Relaxed structures: LiAl

In LiAl, every Al atom was replaced by Zn, Ga or Cd. Each began in the structure of LiAl, and the atoms and the lattice relaxed within its symmetry.

LiZn (Fd-3m), relaxed in PW91 (Quantum ESPRESSO):
{"group": "Fd-3m", "origin": 2, "cell": {"a": 6.162}, "sites": [["Li", "8a", 0.125, 0.125, 0.125], ["Zn", "8b", 0.125, 0.125, 0.625]]}

LiZn (Fd-3m), relaxed in PBE+D3(BJ) (CP2K):
{"group": "Fd-3m", "origin": 2, "cell": {"a": 6.007}, "sites": [["Li", "8a", 0.125, 0.125, 0.125], ["Zn", "8b", 0.125, 0.125, 0.625]]}

LiGa (Fd-3m), relaxed in PW91 (Quantum ESPRESSO):
{"group": "Fd-3m", "origin": 2, "cell": {"a": 6.266}, "sites": [["Ga", "8b", 0.125, 0.125, 0.625], ["Li", "8a", 0.125, 0.125, 0.125]]}

LiGa (Fd-3m), relaxed in PBE+D3(BJ) (CP2K):
{"group": "Fd-3m", "origin": 2, "cell": {"a": 6.114}, "sites": [["Ga", "8b", 0.125, 0.125, 0.625], ["Li", "8a", 0.125, 0.125, 0.125]]}

LiCd (Fd-3m), relaxed in PBE+D3(BJ) (CP2K):
{"group": "Fd-3m", "origin": 2, "cell": {"a": 6.584}, "sites": [["Cd", "8b", 0.125, 0.125, 0.625], ["Li", "8a", 0.125, 0.125, 0.125]]}

LiCd (Fd-3m), held on the lattice of LiAl, relaxed in PW91 (Quantum ESPRESSO):
{"group": "Fd-3m", "origin": 2, "cell": {"a": 6.371}, "sites": [["Cd", "8b", 0.125, 0.125, 0.625], ["Li", "8a", 0.125, 0.125, 0.125]]}

LiCd (Fd-3m), held on the lattice of LiAl, relaxed in PBE+D3(BJ) (CP2K):
{"group": "Fd-3m", "origin": 2, "cell": {"a": 6.233}, "sites": [["Cd", "8b", 0.125, 0.125, 0.625], ["Li", "8a", 0.125, 0.125, 0.125]]}
